Relaxed structures: Li2PdSb

One point defect at a time was put into Li2PdSb: Li vacancy (next to 4 Li and 4 Pd); Pd-on-Li antisite (next to 4 Li and 4 Pd); Sb vacancy. The perfect cell has 32 atoms. Its lattice was held, and the atoms relaxed.

Li2PdSb (F-43m), relaxed in r2SCAN+SOC:
{"group": "F-43m", "cell": {"a": 6.342}, "sites": [["Li", "4a", 0, 0, 0], ["Li", "4d", 0.25, 0.25, 0.75], ["Pd", "4b", 0, 0, 0.5], ["Sb", "4c", 0.25, 0.25, 0.25]]}

A neutral Li vacancy (next to 4 Li and 4 Pd) in Li2PdSb (F-43m), 32-atom cell, relaxed in r2SCAN (doubtful):
{"group": "F-43m", "cell": {"a": 12.686}, "sites": [["Li", "4c", 0.25, 0.25, 0.25], ["Li", "16e", 0.1247, 0.1247, 0.1247], ["Li", "16e", 0.1377, 0.1377, 0.6377], ["Li", "24f", 0, 0, 0.254], ["Pd", "16e", 0.1241, 0.1241, 0.8759], ["Pd", "16e", 0.1255, 0.1255, 0.3745], ["Sb", "4a", 0, 0, 0], ["Sb", "4b", 0, 0, 0.5], ["Sb", "24g", 0.0021, 0.25, 0.25]]}

A neutral Li vacancy (next to 4 Li and 4 Pd) in Li2PdSb (F-43m), 32-atom cell, relaxed in PBEsol:
{"group": "F-43m", "cell": {"a": 12.589}, "sites": [["Li", "4c", 0.25, 0.25, 0.25], ["Li", "16e", 0.1248, 0.1248, 0.1248], ["Li", "16e", 0.1356, 0.1356, 0.6356], ["Li", "24f", 0, 0, 0.2531], ["Pd", "16e", 0.1244, 0.1244, 0.8756], ["Pd", "16e", 0.1256, 0.1256, 0.3744], ["Sb", "4a", 0, 0, 0], ["Sb", "4b", 0, 0, 0.5], ["Sb", "24g", 0.0016, 0.25, 0.25]]}

A neutral Li vacancy (next to 4 Li and 4 Pd) in Li2PdSb (F-43m), 32-atom cell, relaxed in r2SCAN+SOC:
{"group": "F-43m", "cell": {"a": 12.684}, "sites": [["Li", "4c", 0.25, 0.25, 0.25], ["Li", "16e", 0.1247, 0.1247, 0.1247], ["Li", "16e", 0.1377, 0.1377, 0.6377], ["Li", "24f", 0, 0, 0.254], ["Pd", "16e", 0.124, 0.124, 0.876], ["Pd", "16e", 0.1255, 0.1255, 0.3745], ["Sb", "4a", 0, 0, 0], ["Sb", "4b", 0, 0, 0.5], ["Sb", "24g", 0.0021, 0.25, 0.25]]}

A neutral Pd-on-Li antisite (next to 4 Li and 4 Pd) in Li2PdSb (F-43m), 32-atom cell, relaxed in r2SCAN:
{"group": "F-43m", "cell": {"a": 12.686}, "sites": [["Li", "4c", 0.25, 0.25, 0.25], ["Li", "16e", 0.1248, 0.1248, 0.1248], ["Li", "16e", 0.1267, 0.1267, 0.6267], ["Li", "24f", 0, 0, 0.2514], ["Pd", "4d", 0.25, 0.25, 0.75], ["Pd", "16e", 0.1225, 0.1225, 0.8775], ["Pd", "16e", 0.1247, 0.1247, 0.3753], ["Sb", "4a", 0, 0, 0], ["Sb", "4b", 0, 0, 0.5], ["Sb", "24g", 0.0003, 0.25, 0.25]]}

A neutral Pd-on-Li antisite (next to 4 Li and 4 Pd) in Li2PdSb (F-43m), 32-atom cell, relaxed in PBEsol:
{"group": "F-43m", "cell": {"a": 12.589}, "sites": [["Li", "4c", 0.25, 0.25, 0.25], ["Li", "16e", 0.1249, 0.1249, 0.1249], ["Li", "16e", 0.1263, 0.1263, 0.6263], ["Li", "24f", 0, 0, 0.2512], ["Pd", "4d", 0.25, 0.25, 0.75], ["Pd", "16e", 0.1227, 0.1227, 0.8773], ["Pd", "16e", 0.1247, 0.1247, 0.3753], ["Sb", "4a", 0, 0, 0], ["Sb", "4b", 0, 0, 0.5], ["Sb", "24g", 0.0001, 0.25, 0.75]]}

A neutral Pd-on-Li antisite (next to 4 Li and 4 Pd) in Li2PdSb (F-43m), 32-atom cell, relaxed in r2SCAN+SOC:
{"group": "F-43m", "cell": {"a": 12.684}, "sites": [["Li", "4c", 0.25, 0.25, 0.25], ["Li", "16e", 0.1248, 0.1248, 0.1248], ["Li", "16e", 0.1267, 0.1267, 0.6267], ["Li", "24f", 0, 0, 0.2514], ["Pd", "4d", 0.25, 0.25, 0.75], ["Pd", "16e", 0.1225, 0.1225, 0.8775], ["Pd", "16e", 0.1247, 0.1247, 0.3753], ["Sb", "4a", 0, 0, 0], ["Sb", "4b", 0, 0, 0.5], ["Sb", "24g", 0.0004, 0.25, 0.25]]}

A neutral Sb vacancy in Li2PdSb (F-43m), 32-atom cell, relaxed in r2SCAN:
{"group": "F-43m", "cell": {"a": 12.686}, "sites": [["Li", "4c", 0.25, 0.25, 0.25], ["Li", "4d", 0.25, 0.25, 0.75], ["Li", "16e", 0.0996, 0.0996, 0.0996], ["Li", "16e", 0.1274, 0.1274, 0.6274], ["Li", "24f", 0, 0, 0.2592], ["Pd", "16e", 0.1233, 0.1233, 0.3767], ["Pd", "16e", 0.1332, 0.1332, 0.8668], ["Sb", "4b", 0, 0, 0.5], ["Sb", "24g", 0.006, 0.25, 0.25]]}

A neutral Sb vacancy in Li2PdSb (F-43m), 32-atom cell, relaxed in PBEsol:
{"group": "F-43m", "cell": {"a": 12.589}, "sites": [["Li", "4c", 0.25, 0.25, 0.25], ["Li", "4d", 0.25, 0.25, 0.75], ["Li", "16e", 0.0962, 0.0962, 0.0962], ["Li", "16e", 0.1274, 0.1274, 0.6274], ["Li", "24f", 0, 0, 0.2584], ["Pd", "16e", 0.1231, 0.1231, 0.3769], ["Pd", "16e", 0.1329, 0.1329, 0.8671], ["Sb", "4b", 0, 0, 0.5], ["Sb", "24g", 0.0066, 0.25, 0.25]]}

A neutral Sb vacancy in Li2PdSb (F-43m), 32-atom cell, relaxed in r2SCAN+SOC:
{"group": "F-43m", "cell": {"a": 12.684}, "sites": [["Li", "4c", 0.25, 0.25, 0.25], ["Li", "4d", 0.25, 0.25, 0.75], ["Li", "16e", 0.0987, 0.0987, 0.0987], ["Li", "16e", 0.1274, 0.1274, 0.6274], ["Li", "24f", 0, 0, 0.2591], ["Pd", "16e", 0.1232, 0.1232, 0.3768], ["Pd", "16e", 0.1331, 0.1331, 0.8669], ["Sb", "4b", 0, 0, 0.5], ["Sb", "24g", 0.006, 0.25, 0.25]]}
